Relaxed structures: Mo2Ru2CN

In Mo2Ru2CN, every Mo atom was replaced by Nb, Ta or W. Each began in the structure of Mo2Ru2CN, and the atoms and the lattice relaxed within its symmetry.

Mo2Ru2CN (Pm), relaxed in PBEsol (our DFT code):
{"group": "Pm", "cell": {"a": 4.891, "b": 2.886, "c": 5.093, "beta": 109.4}, "sites": [["C", "1b", 0.5153, 0.5, 0.9963], ["Mo", "1a", 0.2395, 0, 0.7308], ["Mo", "1b", 0.2587, 0.5, 0.2771], ["N", "1a", 0.0036, 0, 0.0096], ["Ru", "1a", 0.7481, 0, 0.2725], ["Ru", "1b", 0.7348, 0.5, 0.7137]]}

Mo2Ru2CN (Pm), relaxed in vdW-DF2 (VASP):
{"group": "Pm", "cell": {"a": 5.063, "b": 3.002, "c": 5.28, "beta": 106.63}, "sites": [["C", "1b", 0.5196, 0.5, 0.9898], ["Mo", "1a", 0.2217, 0, 0.7381], ["Mo", "1b", 0.2689, 0.5, 0.2768], ["N", "1a", 0.0415, 0, 0.0446], ["Ru", "1a", 0.7551, 0, 0.264], ["Ru", "1b", 0.6933, 0.5, 0.6867]]}

Mo2Ru2CN (Pm), relaxed in r2SCAN+SOC (our DFT code):
{"group": "Pm", "cell": {"a": 4.919, "b": 2.905, "c": 5.12, "beta": 109.33}, "sites": [["C", "1b", 0.5144, 0.5, 0.9952], ["Mo", "1a", 0.2396, 0, 0.7293], ["Mo", "1b", 0.2599, 0.5, 0.2796], ["N", "1a", 0.0061, 0, 0.0112], ["Ru", "1a", 0.7461, 0, 0.2718], ["Ru", "1b", 0.7339, 0.5, 0.7129]]}

Mo2Ru2CN (Pm), relaxed in HSE06 (our DFT code):
{"group": "Pm", "cell": {"a": 4.878, "b": 2.895, "c": 5.074, "beta": 109.68}, "sites": [["C", "1b", 0.5149, 0.5, 0.9952], ["Mo", "1a", 0.2437, 0, 0.729], ["Mo", "1b", 0.2596, 0.5, 0.2806], ["N", "1a", 0.9991, 0, 0.0075], ["Ru", "1a", 0.7432, 0, 0.2712], ["Ru", "1b", 0.7395, 0.5, 0.7166]]}

Mo2Ru2CN (Pm), relaxed in HISS (our DFT code):
{"group": "Pm", "cell": {"a": 4.852, "b": 2.887, "c": 5.067, "beta": 109.72}, "sites": [["C", "1b", 0.516, 0.5, 0.9951], ["Mo", "1a", 0.2448, 0, 0.7287], ["Mo", "1b", 0.2595, 0.5, 0.2825], ["N", "1a", 0.9984, 0, 0.0061], ["Ru", "1a", 0.7382, 0, 0.2685], ["Ru", "1b", 0.7432, 0.5, 0.7191]]}

Mo2Ru2CN (Pm), relaxed in LDA (SIESTA):
{"group": "Pm", "cell": {"a": 4.873, "b": 2.877, "c": 5.079, "beta": 109.39}, "sites": [["C", "1b", 0.5143, 0.5, 0.9965], ["Mo", "1a", 0.2395, 0, 0.7298], ["Mo", "1b", 0.2589, 0.5, 0.2775], ["N", "1a", 0.0022, 0, 0.0088], ["Ru", "1a", 0.7493, 0, 0.274], ["Ru", "1b", 0.7357, 0.5, 0.7133]]}

Nb2Ru2CN (Pm), relaxed in PBEsol (our DFT code):
{"group": "Pm", "cell": {"a": 4.895, "b": 3.026, "c": 5.271, "beta": 111.07}, "sites": [["C", "1b", 0.5372, 0.5, 0.0098], ["N", "1a", 0.0036, 0, 0.0052], ["Nb", "1a", 0.2367, 0, 0.7489], ["Nb", "1b", 0.2481, 0.5, 0.252], ["Ru", "1a", 0.7488, 0, 0.2667], ["Ru", "1b", 0.7256, 0.5, 0.7173]]}

Nb2Ru2CN (Pm), relaxed in vdW-DF2 (VASP):
{"group": "Pm", "cell": {"a": 5.025, "b": 3.195, "c": 5.549, "beta": 111.56}, "sites": [["C", "1b", 0.5311, 0.5, 0.0009], ["N", "1a", 0.0468, 0, 0.0378], ["Nb", "1a", 0.2164, 0, 0.7544], ["Nb", "1b", 0.2657, 0.5, 0.2543], ["Ru", "1a", 0.7667, 0, 0.2606], ["Ru", "1b", 0.6733, 0.5, 0.6921]]}

Nb2Ru2CN (Pm), relaxed in r2SCAN+SOC (our DFT code):
{"group": "Pm", "cell": {"a": 4.9, "b": 3.087, "c": 5.387, "beta": 112.2}, "sites": [["C", "1b", 0.538, 0.5, 0.0094], ["N", "1a", 0.0243, 0, 0.0179], ["Nb", "1a", 0.2252, 0, 0.7518], ["Nb", "1b", 0.2569, 0.5, 0.2521], ["Ru", "1a", 0.7595, 0, 0.2618], ["Ru", "1b", 0.6962, 0.5, 0.707]]}

Nb2Ru2CN (Pm), relaxed in HSE06 (our DFT code):
{"group": "Pm", "cell": {"a": 4.844, "b": 3.087, "c": 5.367, "beta": 112.72}, "sites": [["C", "1b", 0.5424, 0.5, 0.0138], ["N", "1a", 0.0205, 0, 0.0141], ["Nb", "1a", 0.2271, 0, 0.7536], ["Nb", "1b", 0.2531, 0.5, 0.2483], ["Ru", "1a", 0.7597, 0, 0.2608], ["Ru", "1b", 0.6972, 0.5, 0.7094]]}

Nb2Ru2CN (Pm), relaxed in HISS (our DFT code):
{"group": "Pm", "cell": {"a": 4.821, "b": 3.075, "c": 5.373, "beta": 113.02}, "sites": [["C", "1b", 0.5414, 0.5, 0.0147], ["N", "1a", 0.0172, 0, 0.0111], ["Nb", "1a", 0.2292, 0, 0.7543], ["Nb", "1b", 0.2532, 0.5, 0.2472], ["Ru", "1a", 0.7618, 0, 0.262], ["Ru", "1b", 0.6972, 0.5, 0.7108]]}

Ta2Ru2CN (Pm), relaxed in PBEsol (our DFT code):
{"group": "Pm", "cell": {"a": 4.847, "b": 3.049, "c": 5.337, "beta": 111.5}, "sites": [["C", "1b", 0.5341, 0.5, 0.0079], ["N", "1a", 0.0171, 0, 0.0138], ["Ru", "1a", 0.756, 0, 0.2641], ["Ru", "1b", 0.7091, 0.5, 0.7112], ["Ta", "1a", 0.2299, 0, 0.7496], ["Ta", "1b", 0.2538, 0.5, 0.2534]]}

Ta2Ru2CN (Pm), relaxed in vdW-DF2 (VASP):
{"group": "Pm", "cell": {"a": 4.997, "b": 3.19, "c": 5.579, "beta": 111.33}, "sites": [["C", "1b", 0.5236, 0.5, 0.9969], ["N", "1a", 0.0485, 0, 0.0388], ["Ru", "1a", 0.7704, 0, 0.2648], ["Ru", "1b", 0.6735, 0.5, 0.6928], ["Ta", "1a", 0.2158, 0, 0.7518], ["Ta", "1b", 0.2681, 0.5, 0.255]]}

Ta2Ru2CN (Pm), relaxed in r2SCAN+SOC (our DFT code):
{"group": "Pm", "cell": {"a": 4.863, "b": 3.081, "c": 5.42, "beta": 111.93}, "sites": [["C", "1b", 0.5308, 0.5, 0.0043], ["N", "1a", 0.0312, 0, 0.0241], ["Ru", "1a", 0.7649, 0, 0.2636], ["Ru", "1b", 0.6891, 0.5, 0.7029], ["Ta", "1a", 0.2223, 0, 0.7508], ["Ta", "1b", 0.2616, 0.5, 0.2542]]}

Ta2Ru2CN (Pm), relaxed in HSE06 (our DFT code):
{"group": "Pm", "cell": {"a": 4.829, "b": 3.082, "c": 5.413, "beta": 112.61}, "sites": [["C", "1b", 0.5362, 0.5, 0.0097], ["N", "1a", 0.026, 0, 0.0187], ["Ru", "1a", 0.7648, 0, 0.2623], ["Ru", "1b", 0.6902, 0.5, 0.7068], ["Ta", "1a", 0.2248, 0, 0.7517], ["Ta", "1b", 0.258, 0.5, 0.2508]]}

Ta2Ru2CN (Pm), relaxed in HISS (our DFT code):
{"group": "Pm", "cell": {"a": 4.809, "b": 3.073, "c": 5.406, "beta": 112.84}, "sites": [["C", "1b", 0.5351, 0.5, 0.0104], ["N", "1a", 0.0241, 0, 0.0168], ["Ru", "1a", 0.7658, 0, 0.2629], ["Ru", "1b", 0.6907, 0.5, 0.7077], ["Ta", "1a", 0.2266, 0, 0.7522], ["Ta", "1b", 0.2577, 0.5, 0.25]]}

W2Ru2CN (Pm), relaxed in PBEsol (our DFT code):
{"group": "Pm", "cell": {"a": 4.894, "b": 2.888, "c": 5.136, "beta": 108.83}, "sites": [["C", "1b", 0.515, 0.5, 0.9931], ["N", "1a", 0.0145, 0, 0.0193], ["Ru", "1a", 0.7473, 0, 0.2703], ["Ru", "1b", 0.7274, 0.5, 0.7082], ["W", "1a", 0.2331, 0, 0.7299], ["W", "1b", 0.2627, 0.5, 0.2793]]}

W2Ru2CN (Pm), relaxed in vdW-DF2 (VASP):
{"group": "Pm", "cell": {"a": 5.047, "b": 2.99, "c": 5.344, "beta": 106.24}, "sites": [["C", "1b", 0.515, 0.5, 0.986], ["N", "1a", 0.0459, 0, 0.0479], ["Ru", "1a", 0.7554, 0, 0.2653], ["Ru", "1b", 0.6936, 0.5, 0.6845], ["W", "1a", 0.2178, 0, 0.7356], ["W", "1b", 0.2723, 0.5, 0.2807]]}

W2Ru2CN (Pm), relaxed in r2SCAN+SOC (our DFT code):
{"group": "Pm", "cell": {"a": 4.916, "b": 2.903, "c": 5.161, "beta": 108.52}, "sites": [["C", "1b", 0.5134, 0.5, 0.9907], ["N", "1a", 0.0211, 0, 0.0243], ["Ru", "1a", 0.7466, 0, 0.269], ["Ru", "1b", 0.7233, 0.5, 0.7054], ["W", "1a", 0.231, 0, 0.7293], ["W", "1b", 0.2646, 0.5, 0.2813]]}

W2Ru2CN (Pm), relaxed in HSE06 (our DFT code):
{"group": "Pm", "cell": {"a": 4.886, "b": 2.9, "c": 5.123, "beta": 109.52}, "sites": [["C", "1b", 0.5141, 0.5, 0.9921], ["N", "1a", 0.0079, 0, 0.0149], ["Ru", "1a", 0.7405, 0, 0.2697], ["Ru", "1b", 0.7374, 0.5, 0.7144], ["W", "1a", 0.2389, 0, 0.7279], ["W", "1b", 0.2613, 0.5, 0.2811]]}

W2Ru2CN (Pm), relaxed in HISS (our DFT code):
{"group": "Pm", "cell": {"a": 4.867, "b": 2.887, "c": 5.121, "beta": 109.71}, "sites": [["C", "1b", 0.5139, 0.5, 0.9921], ["N", "1a", 0.0048, 0, 0.012], ["Ru", "1a", 0.7358, 0, 0.2677], ["Ru", "1b", 0.7428, 0.5, 0.7184], ["W", "1a", 0.2414, 0, 0.7273], ["W", "1b", 0.2613, 0.5, 0.2824]]}

W2Ru2CN (Pm), relaxed in LDA (SIESTA):
{"group": "Pm", "cell": {"a": 4.874, "b": 2.875, "c": 5.122, "beta": 108.98}, "sites": [["C", "1b", 0.5132, 0.5, 0.9931], ["N", "1a", 0.0117, 0, 0.0172], ["Ru", "1a", 0.7479, 0, 0.272], ["Ru", "1b", 0.7307, 0.5, 0.7092], ["W", "1a", 0.234, 0, 0.7283], ["W", "1b", 0.2626, 0.5, 0.2801]]}

Nb2Ru2CN (Pm), held on the lattice of Mo2Ru2CN, relaxed in r2SCAN (our DFT code):
{"group": "Pm", "cell": {"a": 4.919, "b": 2.905, "c": 5.12, "beta": 109.35}, "sites": [["C", "1b", 0.5318, 0.5, 0.0061], ["N", "1a", 0.989, 0, 0.9994], ["Nb", "1a", 0.2379, 0, 0.7415], ["Nb", "1b", 0.2553, 0.5, 0.2631], ["Ru", "1a", 0.7501, 0, 0.2737], ["Ru", "1b", 0.7358, 0.5, 0.7161]]}

Nb2Ru2CN (Pm), held on the lattice of Mo2Ru2CN, relaxed in PBEsol (our DFT code):
{"group": "Pm", "cell": {"a": 4.891, "b": 2.886, "c": 5.093, "beta": 109.39}, "sites": [["C", "1b", 0.5328, 0.5, 0.0062], ["N", "1a", 0.9848, 0, 0.9989], ["Nb", "1a", 0.2394, 0, 0.742], ["Nb", "1b", 0.2539, 0.5, 0.2611], ["Ru", "1a", 0.7514, 0, 0.2749], ["Ru", "1b", 0.7376, 0.5, 0.7169]]}

Nb2Ru2CN (Pm), held on the lattice of Mo2Ru2CN, relaxed in vdW-DF2 (VASP):
{"group": "Pm", "cell": {"a": 5.063, "b": 3.002, "c": 5.281, "beta": 106.62}, "sites": [["C", "1b", 0.5269, 0.5, 0.9986], ["N", "1a", 0.023, 0, 0.0235], ["Nb", "1a", 0.2283, 0, 0.7453], ["Nb", "1b", 0.2602, 0.5, 0.2662], ["Ru", "1a", 0.7495, 0, 0.2661], ["Ru", "1b", 0.7121, 0.5, 0.7004]]}

Nb2Ru2CN (Pm), held on the lattice of Mo2Ru2CN, relaxed in r2SCAN+SOC (our DFT code):
{"group": "Pm", "cell": {"a": 4.919, "b": 2.905, "c": 5.12, "beta": 109.33}, "sites": [["C", "1b", 0.5317, 0.5, 0.0059], ["N", "1a", 0.9895, 0, 0.9998], ["Nb", "1a", 0.2376, 0, 0.7416], ["Nb", "1b", 0.2556, 0.5, 0.2631], ["Ru", "1a", 0.7505, 0, 0.2738], ["Ru", "1b", 0.7351, 0.5, 0.7158]]}

Nb2Ru2CN (Pm), held on the lattice of Mo2Ru2CN, relaxed in HSE06 (our DFT code):
{"group": "Pm", "cell": {"a": 4.88, "b": 2.894, "c": 5.076, "beta": 109.68}, "sites": [["C", "1b", 0.5357, 0.5, 0.0075], ["N", "1a", 0.9807, 0, 0.9957], ["Nb", "1a", 0.2394, 0, 0.7441], ["Nb", "1b", 0.2554, 0.5, 0.262], ["Ru", "1a", 0.7507, 0, 0.2731], ["Ru", "1b", 0.738, 0.5, 0.7177]]}

Nb2Ru2CN (Pm), held on the lattice of Mo2Ru2CN, relaxed in HISS (our DFT code):
{"group": "Pm", "cell": {"a": 4.852, "b": 2.887, "c": 5.067, "beta": 109.73}, "sites": [["C", "1b", 0.536, 0.5, 0.008], ["N", "1a", 0.9794, 0, 0.994], ["Nb", "1a", 0.2394, 0, 0.7454], ["Nb", "1b", 0.2562, 0.5, 0.2626], ["Ru", "1a", 0.7509, 0, 0.2722], ["Ru", "1b", 0.7382, 0.5, 0.7178]]}
